Relaxed structures: TiMoAuAl

In TiMoAuAl, every Au atom was replaced by Zn, Ag or Pt. Each began in the structure of TiMoAuAl, and the atoms and the lattice relaxed within its symmetry.

TiMoZnAl (Pmmm), relaxed in PBEsol:
{"group": "Pmmm", "cell": {"a": 3.506, "b": 3.964, "c": 4.231}, "sites": [["Al", "1g", 0, 0.5, 0.5], ["Mo", "1f", 0.5, 0.5, 0], ["Ti", "1a", 0, 0, 0], ["Zn", "1d", 0.5, 0, 0.5]]}

TiMoAgAl (Pmmm), relaxed in PBEsol:
{"group": "Pmmm", "cell": {"a": 3.368, "b": 4.085, "c": 4.461}, "sites": [["Ag", "1d", 0.5, 0, 0.5], ["Al", "1g", 0, 0.5, 0.5], ["Mo", "1f", 0.5, 0.5, 0], ["Ti", "1a", 0, 0, 0]]}

TiMoPtAl (Pmmm), relaxed in PBEsol:
{"group": "Pmmm", "cell": {"a": 3.246, "b": 4.114, "c": 4.412}, "sites": [["Al", "1g", 0, 0.5, 0.5], ["Mo", "1f", 0.5, 0.5, 0], ["Pt", "1d", 0.5, 0, 0.5], ["Ti", "1a", 0, 0, 0]]}

TiMoZnAl (Pmmm), held on the lattice of TiMoAuAl, relaxed in r2SCAN:
{"group": "Pmmm", "cell": {"a": 3.429, "b": 4.102, "c": 4.428}, "sites": [["Al", "1g", 0, 0.5, 0.5], ["Mo", "1f", 0.5, 0.5, 0], ["Ti", "1a", 0, 0, 0], ["Zn", "1d", 0.5, 0, 0.5]]}

TiMoZnAl (Pmmm), held on the lattice of TiMoAuAl, relaxed in PBEsol:
{"group": "Pmmm", "cell": {"a": 3.433, "b": 4.06, "c": 4.393}, "sites": [["Al", "1g", 0, 0.5, 0.5], ["Mo", "1f", 0.5, 0.5, 0], ["Ti", "1a", 0, 0, 0], ["Zn", "1d", 0.5, 0, 0.5]]}
